Relaxed structures: GaAl3O6

In GaAl3O6, every Al atom was replaced by Sc or In. Each began in the structure of GaAl3O6, and the atoms and the lattice relaxed within its symmetry.

GaIn3O6 (R3), relaxed in LDA (SIESTA):
{"group": "R3", "cell": {"a": 5.375, "c": 14.068}, "sites": [["Ga", "3a", 0, 0, 0.1468], ["In", "3a", 0, 0, 0.3636], ["In", "3a", 0, 0, 0.6408], ["In", "3a", 0, 0, 0.8593], ["O", "9b", 0.0075, 0.7202, 0.2458], ["O", "9b", 0.0121, 0.3751, 0.4174]]}
